Relaxed structures: CdSnP2

A uniaxial stress strained CdSnP2 along [0001]. Positive strain is tensile. Indices refer to the conventional cell of the ordered crystal (R3m). On the cubic axes of the simpler crystal in which Cd and Sn aren't told apart, [0001] is of the type <111>. The atoms and the rest of the lattice relaxed, so that the only stress is the imposed one.

CdSnP2 (R3m), -1.5% uniaxial strain along [0001], relaxed in PBEsol (VASP):
{"group": "R3m", "cell": {"a": 4.182, "c": 19.904}, "sites": [["Cd", "3a", 0, 0, 0.9916], ["P", "3a", 0, 0, 0.1225], ["P", "3a", 0, 0, 0.6293], ["Sn", "3a", 0, 0, 0.5067]]}

CdSnP2 (R3m), -0.75% uniaxial strain along [0001], relaxed in PBEsol (VASP):
{"group": "R3m", "cell": {"a": 4.174, "c": 20.056}, "sites": [["Cd", "3a", 0, 0, 0.992], ["P", "3a", 0, 0, 0.1224], ["P", "3a", 0, 0, 0.6287], ["Sn", "3a", 0, 0, 0.5068]]}

CdSnP2 (R3m), +0.75% uniaxial strain along [0001], relaxed in PBEsol (VASP):
{"group": "R3m", "cell": {"a": 4.16, "c": 20.359}, "sites": [["Cd", "3a", 0, 0, 0.9928], ["P", "3a", 0, 0, 0.1223], ["P", "3a", 0, 0, 0.6277], ["Sn", "3a", 0, 0, 0.5072]]}

CdSnP2 (R3m), +1.5% uniaxial strain along [0001], relaxed in PBEsol (VASP):
{"group": "R3m", "cell": {"a": 4.153, "c": 20.51}, "sites": [["Cd", "3a", 0, 0, 0.9931], ["P", "3a", 0, 0, 0.1223], ["P", "3a", 0, 0, 0.6272], ["Sn", "3a", 0, 0, 0.5074]]}

CdSnP2 (R3m), +1.5% uniaxial strain along [0001], other dimensions held, relaxed in PBEsol (VASP):
{"group": "R3m", "cell": {"a": 4.167, "c": 20.51}, "sites": [["Cd", "3a", 0, 0, 0.9929], ["P", "3a", 0, 0, 0.1224], ["P", "3a", 0, 0, 0.6273], ["Sn", "3a", 0, 0, 0.5074]]}
